Relaxed structures: Mo4AlS8

Biaxial strain was applied to Mo4AlS8 in the (001) plane. Positive strain is tensile. The atoms and the rest of the lattice relaxed, so that the only stress is the imposed one.

Mo4AlS8 (F-43m), -1.5% biaxial strain in the (001) plane, relaxed in PBEsol (GPAW):
{"group": "I-4m2", "cell": {"a": 6.73, "c": 9.793}, "sites": [["Al", "2a", 0, 0, 0], ["Mo", "8i", 0, 0.207, 0.3982], ["S", "8i", 0, 0.2676, 0.1388], ["S", "8i", 0, 0.2745, 0.632]]}

Mo4AlS8 (F-43m), -0.75% biaxial strain in the (001) plane, spin-polarized, relaxed in PBEsol (GPAW):
{"group": "I-4m2", "cell": {"a": 6.781, "c": 9.729}, "sites": [["Al", "2a", 0, 0, 0], ["Mo", "8i", 0, 0.2062, 0.3977], ["S", "8i", 0, 0.2694, 0.1371], ["S", "8i", 0, 0.2721, 0.6333]]}

Mo4AlS8 (F-43m), +0.75% biaxial strain in the (001) plane, spin-polarized, relaxed in PBEsol (GPAW):
{"group": "I-4m2", "cell": {"a": 6.883, "c": 9.594}, "sites": [["Al", "2a", 0, 0, 0], ["Mo", "8i", 0, 0.2049, 0.397], ["S", "8i", 0, 0.2668, 0.6364], ["S", "8i", 0, 0.2727, 0.1339]]}

Mo4AlS8 (F-43m), +1.5% biaxial strain in the (001) plane, spin-polarized, relaxed in PBEsol (GPAW):
{"group": "I-4m2", "cell": {"a": 6.935, "c": 9.522}, "sites": [["Al", "2a", 0, 0, 0], ["Mo", "8i", 0, 0.2044, 0.3968], ["S", "8i", 0, 0.264, 0.6382], ["S", "8i", 0, 0.2743, 0.1323]]}

Mo4AlS8 (F-43m), +1.5% biaxial strain in the (001) plane, other dimensions held, spin-polarized, relaxed in PBEsol (GPAW):
{"group": "I-4m2", "cell": {"a": 6.935, "c": 9.662}, "sites": [["Al", "2a", 0, 0, 0], ["Mo", "8i", 0, 0.2043, 0.3973], ["S", "8i", 0, 0.2647, 0.6354], ["S", "8i", 0, 0.2726, 0.134]]}
